Monoclinic TiCrPd4 from first principles

This crystal was built from VPd2 (Immm) by replacing 50% of the V by Ti in an ordered pattern, then replacing V by Cr.

Method
The geometry is from PBEsol (our DFT code, 420 eV cutoff) under symmetry constraints. Single-point runs followed with r2SCAN+SOC (VASP). Values from the machine-learned potential MACE-MPA-0 and r2SCAN (our DFT code) follow a separate relaxation.

Computing times, on virtual CPUs of a shared AMD EPYC server
Method | k-points | One run
PBEsol (our DFT code) | 9×9×8 | 2 min on 1 CPU
r2SCAN (our DFT code) | 9×9×8 | 1.9 min on 1 CPU
r2SCAN+SOC (VASP) | 9×9×8 | not given
HLE17 (VASP) | 9×9×8 | not given
MACE-MPA-0 | n/a | under 1 s on 1 CPU
One run is the wall time to compute the 6-atom cell from scratch, at fixed geometry with those k-points, plus any analysis of its bands, orbitals and charges, which differs between methods.

The density of states is a broadened average over interpolated bands, and can be 20% or more from the value at the Fermi level itself. Bulk TiCrPd4 was computed with parallel spins. At its relaxed geometry under PBEsol, the lower of two antiparallel starts ends about 65 meV per magnetic atom lower, so the moment, gap and stability given are not the ground state's.

Structure
The crystal is monoclinic (C2/m). Its primitive cell in fractional coordinates:
a, b, c = 4.763, 4.763, 4.627 Å; α, β, γ = 97.62°, 97.62°, 121.81°
Ti 0 0 0
Cr 0.5 0.5 0.5
Pd 0.1629 0.8371 0.5
Pd 0.6616 0.3384 0
Pd 0.3384 0.6616 0
Pd 0.8371 0.1629 0.5

Properties
Property | PBEsol | r2SCAN+SOC | MACE-MPA-0 | r2SCAN
Formation energy (eV/atom) | −0.345 | n/a | −0.347 | n/a
Spin moment per atom (μB) | 0.40 | 0.50 | n/a | 0.52
Volume per atom (Å³) | 14.31 | n/a | 15.21 | n/a
Bulk modulus (GPa) | 179 | n/a | 146 | n/a
Density of states at E_F (states/eV per atom) | 0.75 | 0.65 | n/a | 0.65
Shear modulus (GPa) | 70 | n/a | 54 | n/a

It has no band gap in PBEsol, and the states at the Fermi level are mainly Cr d, Pd d and Ti d. The hybrid HSE06 in our DFT code has no result, as its relaxation didn't settle in 14 steps.

Stability
At 0 K, PBEsol finds no imaginary vibration at the zone centre.